Computed properties of CuGaSTe (Amm2)

CuGaSTe was built from CuGaSTe (I212121; itself made from CuGaS2 by substitution) by rearranging the Cu and Ga atoms into a pattern of space group Amm2.

Method
PBEsol: plane-wave DFT (GPAW), gave the structure
PET-MAD-S 1.6: machine-learned potential, relaxed for itself

Computing times, on virtual CPUs of a shared server
Method | k-points | One run
PBEsol (GPAW) | 5×5×4 | 4.1 min on 8 CPUs
PET-MAD-S 1.6 | n/a | under 1 s on 1 CPU
One run is the wall time to compute the 16-atom cell from scratch, at fixed geometry with those k-points, plus any analysis of its bands, orbitals and charges, which differs between methods.

The density of states is a broadened average over interpolated bands, and can be 20% or more from the value at the Fermi level itself. The formation energy's elemental references include the S8 molecule.

Structure
The crystal is orthorhombic (Amm2). Its primitive cell in fractional coordinates:
a, b, c = 6.876, 6.876, 8.07 Å; α, β, γ = 90°, 90°, 71.55°
S 0.1235 0.8754 0.3741
S 0.629 0.3809 0.8741
S 0.6248 0.3766 0.3741
S 0.1225 0.8744 0.8741
Cu 0.7147 0.4665 0.1278
Cu 0.285 0.5264 0.3741
Cu 0.7746 0.0369 0.3741
Cu 0.7147 0.4665 0.6203
Ga 0.2478 0.9997 0.6145
Ga 0.735 0.0201 0.8741
Ga 0.2682 0.4868 0.8741
Ga 0.2478 0.9997 0.1337
Te 0.1038 0.3968 0.14
Te 0.645 0.8556 0.6082
Te 0.645 0.8556 0.14
Te 0.1038 0.3968 0.6082

Stability
At 0 K, PET-MAD-S 1.6 finds no imaginary vibration in a supercell of 64 atoms. In PBEsol another ordering, of space group C2, lies 57 meV/atom lower.

Properties
Property | PBEsol | PET-MAD-S 1.6
Formation energy (eV/atom) | −0.321 | −0.424
Volume per atom (Å³) | 22.63 | 22.96
Bulk modulus (GPa) | n/a | 61
Density of states within 0.4 eV of E_F (states/eV per atom) | 0.22 | n/a

It has no band gap in PBEsol.